Computed properties of Cd3Mg3SSe5 (P3m1)

Cd3Mg3SSe5 was derived from Cd3Zn3SSe5 (P3m1; itself made from CdSe by substitution) by replacing Zn by Mg.

How was it computed?
The geometry is from PBE (our DFT code, 420 eV cutoff) under symmetry constraints. Single-point runs followed with the hybrid HSEsol (our DFT code) and LAK (VASP). Values from the machine-learned potential PET-OMAD-S follow a separate relaxation.

Computing times, on virtual CPUs of a shared Intel Xeon (Granite Rapids) server
Method | k-points | One run
PBE (our DFT code) | 7×7×1 | 2.1 min on 1 CPU
LAK (VASP) | 7×7×1 | not given
HSEsol (our DFT code) | 4×4×1 | 3.5 min on 2 CPUs
PET-OMAD-S | n/a | under 1 s on 1 CPU
One run is the wall time to compute the 12-atom cell from scratch, at fixed geometry with those k-points, plus any analysis of its bands, orbitals and charges, which differs between methods.

The formation energy's elemental references include the S8 molecule.

Where are the atoms?
The crystal is trigonal (P3m1). Its primitive cell in extended XYZ format, in Å:
12
Lattice="4.2899 0 0 -2.145 3.7152 0 0 0 20.8474" pbc="T T T"
S 0 2.477 9.563
Mg 0 2.477 7.095
Mg 0 2.477 13.835
Mg 2.145 1.238 17.245
Se 2.145 1.238 6.288
Se 0 2.477 2.645
Se 2.145 1.238 13.034
Se 2.145 1.238 19.849
Se 0 2.477 16.434
Cd 2.145 1.238 3.607
Cd 2.145 1.238 10.349
Cd 0 2.477 20.812

What does the calculation predict?
Property | Method and value
Band gap (eV) | PBE gives 1.13, HSEsol gives 1.92, LAK gives 1.92
Formation energy (eV/atom) | PBE gives −0.950, PET-OMAD-S gives −0.904
Volume per atom (Å³) | PBE gives 27.69, PET-OMAD-S gives 26.55
Bulk modulus (GPa) | PBE gives 46, PET-OMAD-S gives 50
Harmonic-mean electron mass (m_e) | PBE gives 0.141
Harmonic-mean hole mass (m_e) | PBE gives 0.42
Shear modulus (GPa) | PBE gives 16, PET-OMAD-S gives 13

In PBE the gap is direct; the valence edge is mainly Se p.

What is known of its stability?
At 0 K, PBE finds no imaginary vibration at the zone centre.